Relaxed structures: MnCo3

Films of MnCo3 with (110) faces were cut to different thicknesses. Each has the bulk's composition, and bare surfaces. The in-plane lattice was held at the bulk's, and all atoms relaxed.

The (110) surface of MnCo3 (P4/mmm), 3.9 Å film, spin-polarized, relaxed in PBEsol:
8
Lattice="5.7001 0 0 0 3.9281 0 0 0 14.964" pbc="T T F"
Mn 2.85 0 6.427
Co 0 0 6.457
Co 1.319 1.964 6.622
Co 4.381 1.964 6.622
Co 1.319 0 8.342
Co 4.381 0 8.342
Co 0 1.964 8.507
Mn 2.85 1.964 8.537

The (110) surface of MnCo3 (P4/mmm), 5.9 Å film, spin-polarized, relaxed in PBEsol:
12
Lattice="5.7001 0 0 0 3.9281 0 0 0 16.928" pbc="T T F"
Mn 2.85 0 6.375
Co 0 0 6.638
Co 1.352 1.964 6.577
Co 4.348 1.964 6.577
Co 1.462 0 8.464
Co 4.238 0 8.464
Co 0 1.964 8.464
Mn 2.85 1.964 8.464
Co 0 0 10.29
Co 1.352 1.964 10.351
Co 4.348 1.964 10.351
Mn 2.85 0 10.553

The (110) surface of MnCo3 (P4/mmm), 7.9 Å film, spin-polarized, relaxed in PBEsol:
16
Lattice="5.7001 0 0 0 3.9281 0 0 0 18.8921" pbc="T T F"
Mn 2.85 0 6.349
Co 0 0 6.63
Co 1.317 1.964 6.608
Co 4.383 1.964 6.608
Co 1.459 0 8.447
Co 4.241 0 8.447
Mn 2.85 1.964 8.413
Co 0 1.964 8.567
Co 0 0 10.325
Co 1.459 1.964 10.445
Co 4.241 1.964 10.445
Mn 2.85 0 10.479
Co 1.317 0 12.284
Co 4.383 0 12.284
Co 0 1.964 12.262
Mn 2.85 1.964 12.543
